Relaxed structures: Ba2CuGa3Ge4

In Ba2CuGa3Ge4, one Ga atom in 9 (4-fold site) was replaced by Si, Zn or In. All runs used one cell of 30 atoms, in which the atoms and the lattice relaxed.

Ba2CuGa3Ge4 (C222), relaxed in r2SCAN (doubtful: the k-mesh, or the interpolation on it, may be too coarse):
{"group": "C222", "cell": {"a": 6.554, "b": 6.602, "c": 10.178}, "sites": [["Ba", "4k", 0.25, 0.25, 0.2432], ["Cu", "2a", 0, 0, 0], ["Ga", "2b", 0, 0.5, 0], ["Ga", "4k", 0.25, 0.25, 0.6255], ["Ge", "2c", 0, 0.5, 0.5], ["Ge", "2d", 0, 0, 0.5], ["Ge", "4k", 0.25, 0.25, 0.8784]]}

Ba2CuGa3Ge4 (C222), relaxed in PBEsol (doubtful: the k-mesh, or the interpolation on it, may be too coarse):
{"group": "C222", "cell": {"a": 6.495, "b": 6.532, "c": 10.072}, "sites": [["Ba", "4k", 0.25, 0.25, 0.2429], ["Cu", "2a", 0, 0, 0], ["Ga", "2b", 0, 0.5, 0], ["Ga", "4k", 0.25, 0.25, 0.6266], ["Ge", "2c", 0, 0.5, 0.5], ["Ge", "2d", 0, 0, 0.5], ["Ge", "4k", 0.25, 0.25, 0.8798]]}

Ba2CuGa3Ge4 (C222), relaxed in r2SCAN+rVV10 (doubtful: the k-mesh, or the interpolation on it, may be too coarse):
{"group": "C222", "cell": {"a": 6.52, "b": 6.568, "c": 10.119}, "sites": [["Ba", "4k", 0.25, 0.25, 0.2432], ["Cu", "2a", 0, 0, 0], ["Ga", "2b", 0, 0.5, 0], ["Ga", "4k", 0.25, 0.25, 0.6257], ["Ge", "2c", 0, 0.5, 0.5], ["Ge", "2d", 0, 0, 0.5], ["Ge", "4k", 0.25, 0.25, 0.8783]]}

Si substituting for Ga (4-fold site) in Ba2CuGa3Ge4 (C222), 1 in 9, relaxed in r2SCAN (doubtful: the k-mesh, or the interpolation on it, may be too coarse):
{"group": "C222", "cell": {"a": 6.617, "b": 19.706, "c": 10.122}, "sites": [["Ba", "4k", 0.25, 0.25, 0.244], ["Ba", "8l", 0.249, 0.0833, 0.7575], ["Cu", "2a", 0, 0, 0], ["Cu", "4g", 0, 0.3322, 0], ["Ga", "4g", 0, 0.1676, 0], ["Ga", "4k", 0.25, 0.25, 0.6247], ["Ga", "8l", 0.2482, 0.4172, 0.3735], ["Ge", "2c", 0, 0.5, 0.5], ["Ge", "2d", 0, 0, 0.5], ["Ge", "4h", 0, 0.166, 0.5], ["Ge", "4h", 0, 0.3337, 0.5], ["Ge", "4k", 0.25, 0.25, 0.8781], ["Ge", "8l", 0.2462, 0.4173, 0.1172], ["Si", "2b", 0, 0.5, 0]]}

Si substituting for Ga (4-fold site) in Ba2CuGa3Ge4 (C222), 1 in 9, relaxed in PBEsol (doubtful: the k-mesh, or the interpolation on it, may be too coarse):
{"group": "C222", "cell": {"a": 6.547, "b": 19.518, "c": 10.019}, "sites": [["Ba", "4k", 0.25, 0.25, 0.244], ["Ba", "8l", 0.2494, 0.0832, 0.758], ["Cu", "2a", 0, 0, 0], ["Cu", "4g", 0, 0.3321, 0], ["Ga", "4g", 0, 0.1677, 0], ["Ga", "4k", 0.25, 0.25, 0.6252], ["Ga", "8l", 0.2487, 0.4171, 0.3723], ["Ge", "2c", 0, 0.5, 0.5], ["Ge", "2d", 0, 0, 0.5], ["Ge", "4h", 0, 0.1659, 0.5], ["Ge", "4h", 0, 0.3339, 0.5], ["Ge", "4k", 0.25, 0.25, 0.879], ["Ge", "8l", 0.2463, 0.4171, 0.1158], ["Si", "2b", 0, 0.5, 0]]}

Zn substituting for Ga (4-fold site) in Ba2CuGa3Ge4 (C222), 1 in 9, relaxed in r2SCAN (doubtful: the k-mesh, or the interpolation on it, may be too coarse):
{"group": "C222", "cell": {"a": 6.551, "b": 19.575, "c": 10.24}, "sites": [["Ba", "4k", 0.25, 0.25, 0.2424], ["Ba", "8l", 0.2486, 0.4169, 0.7566], ["Cu", "2a", 0, 0, 0], ["Cu", "4g", 0, 0.3353, 0], ["Ga", "4g", 0, 0.1652, 0], ["Ga", "4k", 0.25, 0.25, 0.6262], ["Ga", "8l", 0.2484, 0.0837, 0.3733], ["Ge", "2c", 0, 0.5, 0.5], ["Ge", "2d", 0, 0, 0.5], ["Ge", "4h", 0, 0.1669, 0.5], ["Ge", "4h", 0, 0.3335, 0.5], ["Ge", "4k", 0.25, 0.25, 0.8782], ["Ge", "8l", 0.2494, 0.4176, 0.1223], ["Zn", "2b", 0, 0.5, 0]]}

Zn substituting for Ga (4-fold site) in Ba2CuGa3Ge4 (C222), 1 in 9, relaxed in PBEsol (doubtful: the k-mesh, or the interpolation on it, may be too coarse):
{"group": "C222", "cell": {"a": 6.483, "b": 19.407, "c": 10.13}, "sites": [["Ba", "4k", 0.25, 0.25, 0.2412], ["Ba", "8l", 0.2488, 0.4168, 0.7568], ["Cu", "2a", 0, 0, 0], ["Cu", "4g", 0, 0.3351, 0], ["Ga", "4g", 0, 0.1645, 0], ["Ga", "4k", 0.25, 0.25, 0.6279], ["Ga", "8l", 0.2487, 0.0836, 0.3725], ["Ge", "2c", 0, 0.5, 0.5], ["Ge", "2d", 0, 0, 0.5], ["Ge", "4h", 0, 0.1671, 0.5], ["Ge", "4h", 0, 0.3332, 0.5], ["Ge", "4k", 0.25, 0.25, 0.8803], ["Ge", "8l", 0.2481, 0.4181, 0.1211], ["Zn", "2b", 0, 0.5, 0]]}

In substituting for Ga (4-fold site) in Ba2CuGa3Ge4 (C222), 1 in 9, relaxed in r2SCAN (doubtful: the k-mesh, or the interpolation on it, may be too coarse):
{"group": "C222", "cell": {"a": 6.633, "b": 19.705, "c": 10.241}, "sites": [["Ba", "4k", 0.25, 0.25, 0.244], ["Ba", "8l", 0.2482, 0.0844, 0.7522], ["Cu", "2a", 0, 0, 0], ["Cu", "4g", 0, 0.3341, 0], ["Ga", "4g", 0, 0.1679, 0], ["Ga", "4k", 0.25, 0.25, 0.6252], ["Ga", "8l", 0.2494, 0.0838, 0.3776], ["Ge", "2c", 0, 0.5, 0.5], ["Ge", "2d", 0, 0, 0.5], ["Ge", "4h", 0, 0.1677, 0.5], ["Ge", "4h", 0, 0.3326, 0.5], ["Ge", "4k", 0.25, 0.25, 0.8777], ["Ge", "8l", 0.2403, 0.0857, 0.1273], ["In", "2b", 0, 0.5, 0]]}

In substituting for Ga (4-fold site) in Ba2CuGa3Ge4 (C222), 1 in 9, relaxed in PBEsol (doubtful: the k-mesh, or the interpolation on it, may be too coarse):
{"group": "C222", "cell": {"a": 6.566, "b": 19.524, "c": 10.132}, "sites": [["Ba", "4k", 0.25, 0.25, 0.2437], ["Ba", "8l", 0.2481, 0.0845, 0.7529], ["Cu", "2a", 0, 0, 0], ["Cu", "4g", 0, 0.334, 0], ["Ga", "4g", 0, 0.1682, 0], ["Ga", "4k", 0.25, 0.25, 0.6262], ["Ga", "8l", 0.2497, 0.0837, 0.3766], ["Ge", "2c", 0, 0.5, 0.5], ["Ge", "2d", 0, 0, 0.5], ["Ge", "4h", 0, 0.1676, 0.5], ["Ge", "4h", 0, 0.3326, 0.5], ["Ge", "4k", 0.25, 0.25, 0.8788], ["Ge", "8l", 0.24, 0.0859, 0.1258], ["In", "2b", 0, 0.5, 0]]}

In substituting for Ga (4-fold site) in Ba2CuGa3Ge4 (C222), 1 in 9, relaxed in r2SCAN+rVV10 (doubtful: the k-mesh, or the interpolation on it, may be too coarse):
{"group": "C222", "cell": {"a": 6.602, "b": 19.598, "c": 10.182}, "sites": [["Ba", "4k", 0.25, 0.25, 0.2442], ["Ba", "8l", 0.2483, 0.0844, 0.7523], ["Cu", "2a", 0, 0, 0], ["Cu", "4g", 0, 0.3342, 0], ["Ga", "4g", 0, 0.1681, 0], ["Ga", "4k", 0.25, 0.25, 0.6251], ["Ga", "8l", 0.2493, 0.0838, 0.3774], ["Ge", "2c", 0, 0.5, 0.5], ["Ge", "2d", 0, 0, 0.5], ["Ge", "4h", 0, 0.1675, 0.5], ["Ge", "4h", 0, 0.3328, 0.5], ["Ge", "4k", 0.25, 0.25, 0.8774], ["Ge", "8l", 0.2401, 0.0858, 0.1272], ["In", "2b", 0, 0.5, 0]]}
